Relaxed structures from a DFT study of interstitial Al in ZnSe (F-43m)

They can include metastable forms and reference structures, such as a clean host or a free molecule. Learned potentials proposed many of the starting structures, and made any amorphous part.

A periodic cell (AlSe27Zn27, charge +1), relaxed in HSE06:
55
Lattice="-8.4998 0 8.4998 0 8.4998 8.4998 -8.4998 8.4998 0" pbc="T T T"
Zn -2.957 5.739 2.794
Se -4.329 4.283 4.201
Se -7.174 7.124 4.18
Se -10.001 9.964 4.197
Zn -2.91 2.882 5.621
Zn -5.737 5.738 5.573
Zn -0.096 5.69 5.619
Zn -2.951 8.523 5.579
Zn -8.543 8.606 5.579
Zn -5.811 11.338 5.597
Al -11.151 5.437 5.875
Se -7.141 4.275 7.016
Se -4.328 7.105 7.024
Se -12.832 9.963 7.031
Se -9.99 12.768 7.041
Se -9.974 7.267 7.055
Se -7.148 9.926 7.063
Zn -9.781 4.018 7.247
Zn -2.912 5.69 8.435
Zn -8.583 11.357 8.447
Zn -5.751 2.861 8.458
Zn -8.513 5.883 8.518
Zn -5.738 8.506 8.452
Zn -11.451 8.603 8.486
Zn -5.835 14.234 8.488
Zn -3.119 11.276 8.563
Se -10.002 15.616 9.84
Se -10.015 4.277 9.889
Se -12.85 7.122 9.855
Se -9.966 9.924 9.882
Se -15.668 9.953 9.863
Se -7.155 12.741 9.874
Se -12.833 12.778 9.852
Se -7.056 7.1 9.972
Se -4.349 9.812 9.989
Zn -11.434 11.336 11.218
Zn -8.539 14.236 11.194
Zn -8.574 2.862 11.28
Zn -14.247 8.547 11.281
Zn -8.576 8.505 11.292
Zn -5.733 11.361 11.298
Zn -14.141 14.154 11.388
Zn -11.36 16.924 11.391
Se -9.941 12.751 12.542
Se -10.004 7.106 12.702
Se -7.04 9.81 12.681
Se -12.838 9.967 12.693
Se -15.677 12.779 12.697
Se -12.618 15.397 12.911
Zn -8.467 11.276 13.907
Zn -14.137 16.922 14.171
Se -10.002 9.923 15.524
Se -15.69 15.616 15.528
Se -12.983 12.751 15.588
Zn -8.572 8.541 16.957

A periodic cell (AlSe27Zn27, net moment 1 μB), relaxed in HSE06:
55
Lattice="-8.4998 0 8.4998 0 8.4998 8.4998 -8.4998 8.4998 0" pbc="T T T"
Zn -2.924 5.707 2.783
Se -4.303 4.279 4.228
Se -7.147 7.131 4.204
Se -9.963 9.953 4.22
Zn -2.892 2.86 5.641
Zn -5.746 5.707 5.608
Zn -0.076 5.68 5.633
Zn -8.555 8.541 5.642
Zn -2.924 8.478 5.606
Zn -5.813 11.306 5.601
Zn -10.006 4.606 7.017
Se -7.199 4.319 7.055
Se -4.329 7.085 7.052
Se -9.923 7.197 7.105
Se -7.15 9.896 7.073
Se -12.811 9.952 7.069
Se -9.968 12.754 7.061
Zn -5.771 2.867 8.451
Zn -2.896 5.678 8.455
Zn -11.386 8.541 8.474
Zn -5.684 8.555 8.482
Zn -8.557 11.338 8.475
Zn -2.984 11.327 8.458
Zn -8.417 5.963 8.616
Zn -5.862 14.288 8.56
Se -9.973 4.319 9.834
Se -9.991 15.628 9.844
Se -12.827 7.132 9.881
Se -15.668 9.933 9.862
Se -9.959 9.896 9.883
Se -7.135 12.734 9.894
Se -12.832 12.762 9.854
Se -4.275 9.886 9.967
Se -6.977 7.167 10.052
Zn -11.431 11.309 11.223
Zn -8.466 14.288 11.167
Zn -8.58 2.866 11.262
Zn -14.231 8.548 11.298
Zn -8.548 8.553 11.344
Zn -5.709 11.353 11.317
Zn -14.11 14.149 11.421
Zn -11.357 16.964 11.377
Se -9.765 12.662 12.353
Se -9.979 7.085 12.7
Se -12.815 9.932 12.716
Se -7.057 9.883 12.749
Se -15.676 12.761 12.698
Se -12.644 15.47 12.884
Al -11.719 13.295 13.81
Zn -8.566 11.321 14.038
Zn -14.152 16.963 14.172
Se -10.024 9.923 15.502
Se -15.687 15.631 15.539
Se -13.175 12.66 15.76
Zn -8.604 8.56 16.927

A periodic cell (AlSe27Zn27, charge -1), relaxed in HSE06:
55
Lattice="-8.4998 0 8.4998 0 8.4998 8.4998 -8.4998 8.4998 0" pbc="T T T"
Zn -2.903 5.692 2.788
Zn -2.891 0.028 2.867
Se -4.299 4.27 4.23
Se -7.139 7.126 4.208
Se -9.949 9.962 4.228
Zn -5.666 0.031 5.637
Zn -5.74 5.693 5.626
Zn -0.081 5.687 5.645
Zn -8.542 8.543 5.638
Zn -2.919 8.476 5.609
Zn -5.816 11.291 5.625
Zn -2.877 2.864 5.652
Zn -10.293 4.841 6.755
Se -7.207 4.315 7.043
Se -4.33 7.096 7.059
Se -7.134 9.852 7.108
Se -12.799 9.961 7.08
Se -9.949 12.751 7.08
Se -9.811 7.232 7.216
Zn -5.771 2.882 8.423
Zn -2.883 5.69 8.445
Zn -2.981 11.376 8.419
Zn -11.391 8.54 8.486
Zn -8.538 11.316 8.495
Zn -5.723 8.48 8.574
Zn -5.879 14.317 8.551
Zn -8.364 5.882 8.661
Se -9.986 4.314 9.819
Se -12.792 12.733 9.805
Se -10.005 15.669 9.837
Se -12.822 7.124 9.888
Se -9.923 9.849 9.896
Se -4.28 9.922 9.938
Se -15.665 9.952 9.863
Se -7.136 12.762 9.892
Se -6.879 7.008 10.157
Zn -8.473 14.324 11.146
Zn -11.412 11.287 11.207
Zn -8.602 2.884 11.259
Zn -14.237 8.541 11.291
Zn -8.456 8.484 11.314
Zn -5.724 11.353 11.314
Zn -13.84 13.919 11.684
Se -9.718 12.659 12.283
Se -9.969 7.093 12.7
Se -12.821 9.903 12.71
Se -15.716 12.731 12.737
Se -7.101 9.929 12.761
Se -12.574 15.641 12.956
Al -12.017 13.107 13.493
Zn -8.632 11.398 14.056
Se -10.038 9.948 15.495
Se -15.691 15.667 15.523
Se -13.225 12.66 15.811
Zn -8.61 8.589 16.917

A periodic cell (AlSe27Zn27, charge +3), relaxed in DD-RSH-CAM:
55
Lattice="-8.4998 0 8.4998 0 8.4998 8.4998 -8.4998 8.4998 0" pbc="T T T"
Zn -0.144 0.153 0.147
Zn -2.715 2.719 0.101
Zn -5.657 5.655 0.21
Zn -2.676 0.137 2.679
Zn -0.105 2.713 2.711
Zn -5.655 2.848 2.856
Zn -8.454 5.652 2.854
Zn -2.855 5.652 2.858
Zn -5.65 8.452 2.856
Se -7.061 7.056 4.249
Se -4.244 4.234 4.251
Se -9.894 9.899 4.292
Zn -11.097 5.661 5.65
Zn -5.66 0.203 5.66
Zn -2.852 2.847 5.662
Zn -8.459 2.851 5.655
Zn -5.654 5.649 5.658
Zn -0.206 5.656 5.658
Zn -8.454 8.453 5.66
Zn -2.853 8.453 5.653
Zn -5.653 11.099 5.654
Se -7.063 4.235 7.068
Se -9.885 7.096 7.11
Se -4.243 7.056 7.067
Se -12.708 9.915 7.106
Se -7.097 9.879 7.101
Se -9.922 12.701 7.1
Zn -5.652 2.85 8.462
Zn -8.456 5.653 8.457
Zn -2.849 5.651 8.458
Zn -11.306 8.504 8.508
Zn -5.656 8.453 8.455
Zn -8.498 11.31 8.501
Se -9.905 4.284 9.906
Se -12.703 7.092 9.927
Se -7.104 7.097 9.885
Se -15.52 9.903 9.921
Se -9.903 9.907 9.907
Se -4.286 9.899 9.898
Se -12.71 12.705 9.887
Se -7.097 12.7 9.929
Se -9.904 15.52 9.909
Zn -5.648 5.663 11.102
Zn -8.505 8.503 11.306
Zn -11.31 11.312 11.31
Se -9.924 7.094 12.706
Se -12.706 9.879 12.71
Se -7.104 9.919 12.708
Se -9.883 12.702 12.71
Se -15.523 12.766 12.782
Se -12.779 15.516 12.787
Al -14.154 14.151 14.158
Se -9.918 9.905 15.525
Se -12.777 12.769 15.528
Se -15.527 15.511 15.534

A periodic cell (AlSe27Zn27, charge +2, net moment 1 μB), relaxed in DD-RSH-CAM:
55
Lattice="-8.4998 0 8.4998 0 8.4998 8.4998 -8.4998 8.4998 0" pbc="T T T"
Zn -8.284 5.761 2.892
Se -4.248 4.226 4.201
Se -9.9 9.872 4.168
Se -7.027 7.148 4.319
Zn -2.851 2.751 5.552
Zn -5.666 5.593 5.629
Zn -8.557 8.531 5.679
Zn -5.724 11.37 5.682
Se -7.073 4.193 7.033
Se -9.898 7.014 7.028
Se -4.352 7.144 6.993
Se -12.724 9.857 7.013
Se -9.897 12.708 6.971
Se -7.204 10.006 7.163
Zn -2.927 5.746 8.246
Zn -5.667 2.741 8.4
Zn -11.354 8.399 8.402
Zn -8.495 5.607 8.451
Zn -5.721 8.528 8.513
Al -8.607 11.406 8.562
Se -9.909 4.212 9.867
Se -12.745 7.044 9.887
Se -7.07 7.013 9.855
Se -9.918 9.822 9.869
Se -15.575 9.871 9.858
Se -4.211 9.872 9.858
Se -12.723 12.686 9.858
Se -7.019 12.715 9.856
Se -9.892 15.52 9.854
Zn -10.163 12.934 10.14
Zn -8.497 2.801 11.256
Zn -11.319 5.622 11.273
Zn -5.649 5.644 11.29
Zn -8.45 8.402 11.304
Zn -14.171 8.47 11.257
Zn -2.836 8.456 11.292
Zn -5.602 11.252 11.303
Zn -11.469 11.082 11.417
Se -9.929 7.045 12.699
Se -7.058 9.857 12.679
Se -15.567 12.701 12.662
Se -9.899 12.688 12.685
Se -12.733 15.535 12.69
Se -12.859 9.819 12.824
Zn -8.439 5.659 14.041
Zn -11.294 8.465 14.131
Zn -5.649 8.454 14.103
Zn -8.442 11.241 14.123
Zn -11.335 14.147 14.107
Se -9.898 9.871 15.535
Se -12.704 12.701 15.526
Se -15.556 15.524 15.512
Zn -8.439 8.47 16.898
Zn -14.087 14.16 16.895
Zn -11.3 11.301 16.953

A periodic cell (AlSe27Zn27, charge +1), relaxed in DD-RSH-CAM:
55
Lattice="-8.4998 0 8.4998 0 8.4998 8.4998 -8.4998 8.4998 0" pbc="T T T"
Zn -2.962 5.74 2.792
Se -4.33 4.28 4.201
Se -7.181 7.127 4.18
Se -10 9.975 4.189
Zn -2.909 2.881 5.622
Zn -5.739 5.74 5.569
Zn -0.098 5.69 5.62
Zn -2.955 8.525 5.575
Zn -8.547 8.611 5.577
Zn -5.815 11.341 5.598
Al -11.142 5.425 5.883
Se -7.155 4.283 7.004
Se -4.33 7.106 7.024
Se -12.839 9.974 7.032
Se -9.989 12.766 7.042
Se -9.971 7.266 7.056
Se -7.146 9.924 7.068
Zn -9.767 4.004 7.262
Zn -2.911 5.69 8.432
Zn -8.583 11.354 8.448
Zn -5.764 2.866 8.453
Zn -8.5 5.903 8.531
Zn -5.735 8.505 8.453
Zn -11.451 8.609 8.482
Zn -5.84 14.236 8.488
Zn -3.142 11.262 8.572
Se -12.85 7.126 9.848
Se -12.836 12.777 9.842
Se -10.003 15.623 9.831
Se -10.025 4.285 9.876
Se -15.665 9.949 9.865
Se -9.962 9.922 9.884
Se -7.154 12.734 9.875
Se -7.041 7.104 9.987
Se -4.349 9.798 10.003
Zn -11.432 11.34 11.214
Zn -8.54 14.238 11.188
Zn -8.577 2.867 11.266
Zn -14.244 8.543 11.285
Zn -8.575 8.504 11.295
Zn -5.731 11.358 11.298
Zn -14.132 14.143 11.397
Zn -11.352 16.914 11.401
Se -9.933 12.751 12.541
Se -10.006 7.107 12.7
Se -7.025 9.797 12.681
Se -12.839 9.974 12.691
Se -15.687 12.779 12.694
Se -12.607 15.387 12.925
Zn -8.458 11.261 13.886
Zn -14.129 16.914 14.179
Se -10.011 9.935 15.518
Se -15.699 15.622 15.528
Se -12.984 12.751 15.594
Zn -8.576 8.553 16.953

A periodic cell (AlSe27Zn27, net moment 1 μB), relaxed in DD-RSH-CAM:
55
Lattice="-8.4998 0 8.4998 0 8.4998 8.4998 -8.4998 8.4998 0" pbc="T T T"
Zn -2.924 5.703 2.778
Se -4.306 4.278 4.225
Se -7.144 7.134 4.198
Se -9.967 9.961 4.214
Zn -2.889 2.864 5.641
Zn -5.754 5.704 5.607
Zn -0.076 5.673 5.629
Zn -8.557 8.541 5.632
Zn -2.926 8.473 5.604
Zn -5.822 11.301 5.598
Se -7.232 4.326 7.044
Zn -10.006 4.637 7.016
Se -4.333 7.085 7.052
Se -9.906 7.206 7.122
Se -7.154 9.886 7.079
Se -12.815 9.962 7.065
Se -9.965 12.756 7.066
Zn -5.788 2.875 8.439
Zn -2.9 5.674 8.455
Zn -11.397 8.54 8.473
Zn -5.676 8.558 8.488
Zn -8.552 11.336 8.48
Zn -3.018 11.312 8.455
Zn -8.386 5.994 8.645
Zn -5.875 14.302 8.558
Se -9.985 4.327 9.799
Se -12.841 12.76 9.848
Se -9.999 15.638 9.831
Se -12.831 7.132 9.884
Se -15.67 9.939 9.862
Se -9.954 9.886 9.878
Se -7.131 12.736 9.897
Se -4.259 9.88 9.983
Se -6.944 7.175 10.087
Zn -8.592 2.876 11.244
Zn -11.434 11.303 11.213
Zn -8.469 14.303 11.156
Zn -14.23 8.553 11.298
Zn -5.71 11.35 11.316
Zn -8.542 8.557 11.353
Zn -11.354 16.941 11.398
Zn -14.074 14.141 11.454
Se -9.765 12.668 12.335
Se -9.978 7.086 12.696
Se -12.816 9.933 12.716
Se -15.679 12.761 12.689
Se -7.041 9.877 12.766
Se -12.592 15.437 12.938
Al -11.726 13.237 13.804
Zn -8.569 11.307 14.006
Zn -14.13 16.941 14.177
Se -10.032 9.938 15.494
Se -15.7 15.638 15.528
Se -13.194 12.669 15.76
Zn -8.609 8.573 16.921

A periodic cell (AlSe27Zn27, charge -1), relaxed in DD-RSH-CAM:
55
Lattice="-8.4998 0 8.4998 0 8.4998 8.4998 -8.4998 8.4998 0" pbc="T T T"
Zn -11.386 8.495 2.891
Se -4.297 4.283 4.231
Se -7.149 7.127 4.198
Se -9.951 9.967 4.223
Zn -5.754 5.69 5.625
Zn -0.083 5.679 5.64
Zn -2.927 8.461 5.604
Zn -8.534 8.557 5.628
Zn -5.807 11.304 5.595
Zn -2.878 2.862 5.651
Zn -10.272 4.904 6.778
Se -7.24 4.322 7.033
Se -4.337 7.088 7.059
Se -7.119 9.865 7.105
Se -12.803 9.963 7.079
Se -9.948 12.746 7.079
Se -9.766 7.268 7.259
Zn -5.792 2.89 8.404
Zn -2.887 5.68 8.444
Zn -3.021 11.354 8.421
Zn -11.398 8.55 8.493
Zn -8.533 11.314 8.501
Zn -5.89 14.325 8.545
Zn -5.719 8.481 8.57
Zn -8.325 5.895 8.701
Se -9.996 4.32 9.785
Se -15.679 9.96 9.848
Se -12.812 12.736 9.791
Se -10.014 15.675 9.824
Se -12.832 7.127 9.879
Se -9.924 9.858 9.911
Se -7.13 12.761 9.899
Se -4.276 9.905 9.959
Se -6.835 7.007 10.198
Zn -8.482 14.33 11.137
Zn -8.619 2.893 11.237
Zn -11.44 11.298 11.212
Zn -11.404 5.69 11.272
Zn -14.253 8.538 11.276
Zn -8.459 8.482 11.318
Zn -5.721 11.359 11.316
Zn -13.812 13.917 11.714
Se -9.72 12.656 12.266
Se -9.974 7.087 12.694
Se -12.83 9.876 12.698
Se -15.731 12.735 12.72
Se -7.083 9.913 12.764
Se -12.506 15.605 13.024
Al -11.974 13.066 13.538
Zn -8.628 11.374 14.017
Zn -5.642 8.499 14.14
Se -10.056 9.964 15.477
Se -15.702 15.672 15.514
Se -13.243 12.66 15.812
Zn -8.626 8.606 16.899

A periodic cell (AlSe27Zn27, charge +2, net moment 1 μB), relaxed in HSE06:
55
Lattice="-8.4998 0 8.4998 0 8.4998 8.4998 -8.4998 8.4998 0" pbc="T T T"
Zn -8.476 5.768 2.723
Zn -5.665 2.914 2.795
Zn -11.274 8.496 2.852
Se -4.26 4.308 4.21
Se -7.11 7.151 4.191
Se -9.933 9.994 4.208
Zn -2.84 2.917 5.63
Zn -5.664 5.777 5.567
Zn -8.479 8.621 5.579
Zn -14.114 8.494 5.696
Al -11.217 5.588 5.75
Se -7.098 4.303 7.029
Se -4.258 7.13 7.03
Se -12.762 9.994 7.037
Se -9.923 12.796 7.047
Se -9.916 7.198 7.053
Se -7.091 9.963 7.059
Zn -9.672 4.026 7.275
Zn -2.84 5.718 8.434
Zn -5.668 8.546 8.425
Zn -8.494 0.062 8.476
Zn -5.683 2.873 8.477
Zn -14.247 5.769 8.492
Zn -11.39 8.622 8.491
Zn -8.515 11.396 8.451
Zn -8.411 5.909 8.57
Zn -3.038 11.286 8.586
Se -9.933 15.636 9.847
Se -9.94 4.307 9.872
Se -12.778 7.15 9.859
Se -15.598 9.97 9.875
Se -9.907 9.963 9.879
Se -12.762 12.805 9.852
Se -7.092 12.782 9.878
Se -6.99 7.165 9.973
Se -4.295 9.858 9.976
Zn -11.383 11.359 11.231
Zn -8.495 2.875 11.289
Zn -11.401 5.777 11.307
Zn -8.539 8.542 11.294
Zn -14.183 8.564 11.286
Zn -14.116 14.16 11.351
Se -9.899 12.782 12.644
Se -9.936 7.132 12.709
Se -6.982 9.851 12.663
Se -12.776 9.986 12.693
Se -15.617 12.808 12.707
Se -12.63 15.505 12.838
Zn -8.374 11.265 13.926
Zn -8.536 5.718 14.129
Zn -11.398 8.543 14.069
Zn -14.238 11.36 14.084
Se -9.935 9.969 15.53
Se -15.622 15.636 15.535
Se -12.828 12.786 15.564

A periodic cell (AlSe27Zn27, charge +3), relaxed in DD-RSH-CAM:
55
Lattice="-8.4998 0 8.4998 0 8.4998 8.4998 -8.4998 8.4998 0" pbc="T T T"
Zn -5.658 5.67 0.027
Zn -2.86 5.67 2.828
Zn -5.665 8.477 2.835
Se -4.282 4.263 4.229
Se -7.065 7.046 4.236
Se -9.884 9.933 4.31
Zn -3.064 2.83 5.685
Zn -5.711 5.62 5.677
Zn -8.512 8.265 5.68
Al -8.508 11.318 5.679
Se -4.268 7.066 7.047
Se -7.1 4.222 7.09
Se -9.956 7.046 7.127
Se -12.779 9.872 7.123
Se -7.138 9.935 7.056
Se -9.879 12.683 7.054
Zn -5.709 2.818 8.484
Zn -8.513 5.62 8.479
Zn -11.356 8.479 8.522
Zn -5.566 8.385 8.618
Zn -2.987 5.804 8.657
Zn -8.516 11.328 8.736
Se -9.96 4.261 9.909
Se -12.759 7.074 9.93
Se -7.141 7.072 9.915
Se -15.566 9.868 9.911
Se -9.956 9.869 9.949
Se -4.26 9.95 9.928
Se -12.757 12.686 9.929
Se -7.057 12.763 9.948
Se -9.875 15.565 9.939
Zn -8.508 2.822 11.127
Zn -5.52 5.819 11.189
Zn -2.956 8.38 11.229
Zn -8.512 8.517 11.374
Zn -11.313 11.318 11.378
Zn -5.709 11.32 11.377
Zn -8.506 14.119 11.379
Se -9.958 7.085 12.729
Se -12.737 9.867 12.736
Se -7.098 9.902 12.77
Se -15.632 12.678 12.806
Se -9.917 12.722 12.772
Se -12.745 15.57 12.813
Zn -8.506 5.87 14.172
Zn -11.311 8.515 14.177
Zn -5.704 8.516 14.181
Zn -13.956 11.322 14.175
Zn -8.508 11.315 14.179
Zn -11.31 14.118 14.183
Se -9.916 9.901 15.589
Se -12.739 12.759 15.629
Se -15.56 15.582 15.625
Zn -8.505 8.513 16.981
Zn -11.309 11.318 16.978
